Relaxed structures: Ge2N2O

In Ge2N2O, a fraction x of the Ge atoms was replaced by Si. Every composition used one cell of 10 atoms with 4 of these sites, and the atoms and the lattice relaxed.

SiGe3N4O2 (P1), relaxed in PBE (VASP):
10
Lattice="4.6623 -2.88 -0.0175 4.6593 2.8751 -0.006 -0.013 0.0102 5.1029" pbc="T T T"
Ge 7.697 0.85 0.589
Ge 1.664 0.894 0.594
O 4.674 -1.426 0.94
N 1.902 -0.775 1.34
N 7.395 -0.757 1.45
Ge 1.621 -0.894 3.147
Si 7.688 -0.889 3.152
O 4.581 1.631 3.546
N 7.295 0.637 3.903
N 2.033 0.75 3.899

Si3GeN4O2 (P1), relaxed in PBE (VASP):
10
Lattice="4.5449 -2.8126 -0.0081 4.5373 2.8001 -0.0211 -0.016 -0.0116 4.9609" pbc="T T T"
Si 7.504 0.83 0.587
Si 1.604 0.877 0.596
O 4.556 -1.695 0.91
N 2.034 -0.668 1.284
N 7.049 -0.665 1.375
Ge 1.604 -0.852 3.064
Si 7.456 -0.854 3.06
O 4.454 1.465 3.309
N 7.175 0.664 3.855
N 1.905 0.783 3.86
